Relaxed structures: Ni7Ge

Biaxial strain was applied to Ni7Ge in the (0001) plane. Positive strain is tensile. The atoms and the rest of the lattice relaxed, so that the only stress is the imposed one.

Ni7Ge (P-6m2), spin-polarized, relaxed in rVV10 (our DFT code):
{"group": "P-6m2", "cell": {"a": 5.041, "c": 4.135}, "sites": [["Ge", "1b", 0, 0, 0.5], ["Ni", "1e", "2/3", "1/3", 0], ["Ni", "3j", 0.1693, 0.3385, 0], ["Ni", "3k", 0.5011, 0.0022, 0.5]]}

Ni7Ge (P-6m2), spin-polarized, relaxed in HSE06 (our DFT code) (doubtful):
{"group": "P-6m2", "cell": {"a": 5.073, "c": 4.05}, "sites": [["Ge", "1b", 0, 0, 0.5], ["Ni", "1e", "2/3", "1/3", 0], ["Ni", "3j", 0.1676, 0.3351, 0], ["Ni", "3k", 0.0064, 0.5032, 0.5]]}

Ni7Ge (P-6m2), +1.2% biaxial strain in the (0001) plane, spin-polarized, relaxed in PBEsol (VASP):
{"group": "P-6m2", "cell": {"a": 4.998, "c": 4.007}, "sites": [["Ge", "1b", 0, 0, 0.5], ["Ni", "1e", "2/3", "1/3", 0], ["Ni", "3j", 0.1692, 0.3384, 0], ["Ni", "3k", 0.5013, 0.0026, 0.5]]}

Ni7Ge (P-6m2), +1.2% biaxial strain in the (0001) plane, spin-polarized, relaxed in rVV10 (our DFT code):
{"group": "P-6m2", "cell": {"a": 5.102, "c": 4.095}, "sites": [["Ge", "1b", 0, 0, 0.5], ["Ni", "1e", "2/3", "1/3", 0], ["Ni", "3j", 0.1694, 0.3389, 0], ["Ni", "3k", 0.5012, 0.0024, 0.5]]}

Ni7Ge (P-6m2), +1.2% biaxial strain in the (0001) plane, spin-polarized, relaxed in r2SCAN (our DFT code) (doubtful):
{"group": "P-6m2", "cell": {"a": 5.012, "c": 4.035}, "sites": [["Ge", "1b", 0, 0, 0.5], ["Ni", "1e", "2/3", "1/3", 0], ["Ni", "3j", 0.17, 0.34, 0], ["Ni", "3k", 0.5011, 0.0021, 0.5]]}

Ni7Ge (P-6m2), +1.2% biaxial strain in the (0001) plane, spin-polarized, relaxed in HSE06 (our DFT code) (doubtful):
{"group": "P-6m2", "cell": {"a": 5.199, "c": 4.021}, "sites": [["Ge", "1b", 0, 0, 0.5], ["Ni", "1e", "2/3", "1/3", 0], ["Ni", "3j", 0.1646, 0.3293, 0], ["Ni", "3k", 0.5045, 0.009, 0.5]]}

Ni7Ge (P-6m2), +2.4% biaxial strain in the (0001) plane, spin-polarized, relaxed in PBEsol (VASP):
{"group": "P-6m2", "cell": {"a": 5.057, "c": 3.969}, "sites": [["Ge", "1b", 0, 0, 0.5], ["Ni", "1e", "2/3", "1/3", 0], ["Ni", "3j", 0.1693, 0.3386, 0], ["Ni", "3k", 0.5014, 0.0028, 0.5]]}

Ni7Ge (P-6m2), +2.4% biaxial strain in the (0001) plane, spin-polarized, relaxed in rVV10 (our DFT code):
{"group": "P-6m2", "cell": {"a": 5.162, "c": 4.056}, "sites": [["Ge", "1b", 0, 0, 0.5], ["Ni", "1e", "2/3", "1/3", 0], ["Ni", "3j", 0.1696, 0.3391, 0], ["Ni", "3k", 0.5012, 0.0025, 0.5]]}

Ni7Ge (P-6m2), +2.4% biaxial strain in the (0001) plane, spin-polarized, relaxed in r2SCAN (our DFT code) (doubtful):
{"group": "P-6m2", "cell": {"a": 5.071, "c": 3.998}, "sites": [["Ge", "1b", 0, 0, 0.5], ["Ni", "1e", "2/3", "1/3", 0], ["Ni", "3j", 0.1702, 0.3404, 0], ["Ni", "3k", 0.5012, 0.0023, 0.5]]}

Ni7Ge (P-6m2), +3.6% biaxial strain in the (0001) plane, spin-polarized, relaxed in PBEsol (VASP):
{"group": "P-6m2", "cell": {"a": 5.116, "c": 3.931}, "sites": [["Ge", "1b", 0, 0, 0.5], ["Ni", "1e", "2/3", "1/3", 0], ["Ni", "3j", 0.1694, 0.3388, 0], ["Ni", "3k", 0.5015, 0.003, 0.5]]}

Ni7Ge (P-6m2), +3.6% biaxial strain in the (0001) plane, spin-polarized, relaxed in rVV10 (our DFT code):
{"group": "P-6m2", "cell": {"a": 5.223, "c": 4.017}, "sites": [["Ge", "1b", 0, 0, 0.5], ["Ni", "1e", "2/3", "1/3", 0], ["Ni", "3j", 0.1696, 0.3393, 0], ["Ni", "3k", 0.5013, 0.0026, 0.5]]}

Ni7Ge (P-6m2), +3.6% biaxial strain in the (0001) plane, spin-polarized, relaxed in r2SCAN (our DFT code) (doubtful):
{"group": "P-6m2", "cell": {"a": 5.131, "c": 3.963}, "sites": [["Ge", "1b", 0, 0, 0.5], ["Ni", "1e", "2/3", "1/3", 0], ["Ni", "3j", 0.1703, 0.3406, 0], ["Ni", "3k", 0.5013, 0.0026, 0.5]]}

Ni7Ge (P-6m2), +3.6% biaxial strain in the (0001) plane, spin-polarized, relaxed in HISS (our DFT code) (doubtful):
{"group": "P-6m2", "cell": {"a": 5.393, "c": 4.049}, "sites": [["Ge", "1b", 0, 0, 0.5], ["Ni", "1e", "2/3", "1/3", 0], ["Ni", "3j", 0.1624, 0.3248, 0], ["Ni", "3k", 0.504, 0.008, 0.5]]}

Ni7Ge (P-6m2), +3.6% biaxial strain in the (0001) plane, other dimensions held, spin-polarized, relaxed in PBEsol (VASP):
{"group": "P-6m2", "cell": {"a": 5.116, "c": 4.044}, "sites": [["Ge", "1b", 0, 0, 0.5], ["Ni", "1e", "2/3", "1/3", 0], ["Ni", "3j", 0.1696, 0.3391, 0], ["Ni", "3k", 0.5015, 0.0029, 0.5]]}

Ni7Ge (P-6m2), +3.6% biaxial strain in the (0001) plane, other dimensions held, spin-polarized, relaxed in rVV10 (our DFT code):
{"group": "P-6m2", "cell": {"a": 5.223, "c": 4.135}, "sites": [["Ge", "1b", 0, 0, 0.5], ["Ni", "1e", "2/3", "1/3", 0], ["Ni", "3j", 0.17, 0.3399, 0], ["Ni", "3k", 0.5013, 0.0025, 0.5]]}

Ni7Ge (P-6m2), +3.6% biaxial strain in the (0001) plane, other dimensions held, spin-polarized, relaxed in r2SCAN (our DFT code) (doubtful):
{"group": "P-6m2", "cell": {"a": 5.131, "c": 4.074}, "sites": [["Ge", "1b", 0, 0, 0.5], ["Ni", "1e", "2/3", "1/3", 0], ["Ni", "3j", 0.1705, 0.341, 0], ["Ni", "3k", 0.501, 0.0019, 0.5]]}

Ni7Ge (P-6m2), +3.6% biaxial strain in the (0001) plane, other dimensions held, spin-polarized, relaxed in HISS (our DFT code) (doubtful):
{"group": "P-6m2", "cell": {"a": 5.393, "c": 4.029}, "sites": [["Ge", "1b", 0, 0, 0.5], ["Ni", "1e", "2/3", "1/3", 0], ["Ni", "3j", 0.1568, 0.3136, 0], ["Ni", "3k", 0.0037, 0.5018, 0.5]]}
